Crystal record: NdNi4Sn (Cmmm)

NdNi4Sn was modelled from NdNi4Si (Cmmm) by replacing Si by Sn.

How was it computed?
PBEsol: plane-wave DFT (VASP), gave the structure
SevenNet-l3i5: machine-learned potential, relaxed for itself
r2SCAN: meta-GGA DFT (VASP), at the PBEsol geometry

Computing times, on virtual CPUs of a shared AMD EPYC server
Method | k-points | One run
PBEsol (VASP) | 8×8×9 | not given
r2SCAN (VASP) | 8×8×9 | not given
MS-PBEl (VASP) | 8×8×9 | not given
SevenNet-l3i5 | n/a | under 1 s on 1 CPU
PBEsol+DMFT (w2dynamics) | 8×8×8 | 15 min on 8 CPUs
One run is the wall time to compute the 6-atom cell from scratch, at fixed geometry with those k-points, plus any analysis of its bands, orbitals and charges, which differs between methods. DMFT's k-points and times are for primitive cells, which can have fewer atoms, and one run covers its bands and all the iterations of its loop.

PBEsol: Without U the 4f levels lie too near the Fermi level. r2SCAN: Without U the 4f levels lie too near the Fermi level. The density of states is a broadened average over interpolated bands, and can be 20% or more from the value at the Fermi level itself. The spins were started parallel, and another order may lie lower.

Where are the atoms?
data_NdNi4Sn
_symmetry_space_group_name_H-M 'Cmmm'
_symmetry_Int_Tables_number 65
_cell_length_a 5.045
_cell_length_b 8.809
_cell_length_c 4.074
_cell_angle_alpha 90
_cell_angle_beta 90
_cell_angle_gamma 90
loop_
_atom_site_label
_atom_site_fract_x
_atom_site_fract_y
_atom_site_fract_z
Sn1 0 0.5 0.5
Ni1 0.25 0.25 0.5
Ni2 0 0.3116 0
Nd1 0 0 0

What does the calculation predict?
Property | PBEsol | SevenNet-l3i5 | r2SCAN
Formation energy (eV/atom) | −0.365 | −0.393 | n/a
Spin moment per atom (μB) | 0.53 | n/a | 0.50
Volume per atom (Å³) | 15.09 | 15.90 | n/a
Bulk modulus (GPa) | n/a | 128 | n/a
Density of states at E_F (states/eV per atom) | 1.86 | n/a | 0.82

It has no band gap in PBEsol, and the states at the Fermi level are mainly Nd f and Ni d. OFR2 in the program VASP has no result, as it failed a test of convergence. Dynamical mean-field theory (PBEsol+DMFT in w2dynamics; U = 8.5 eV and J = 0.93 eV on Ni d; no 4f states) describes the paramagnet at 600 K. Such results depend on U and J. The paramagnet is a Fermi liquid. It has a mass enhancement of 1.4 and no large unscreened d moment.

What is known of its stability?
At 0 K, SevenNet-l3i5 finds no imaginary vibration in a supercell of 48 atoms.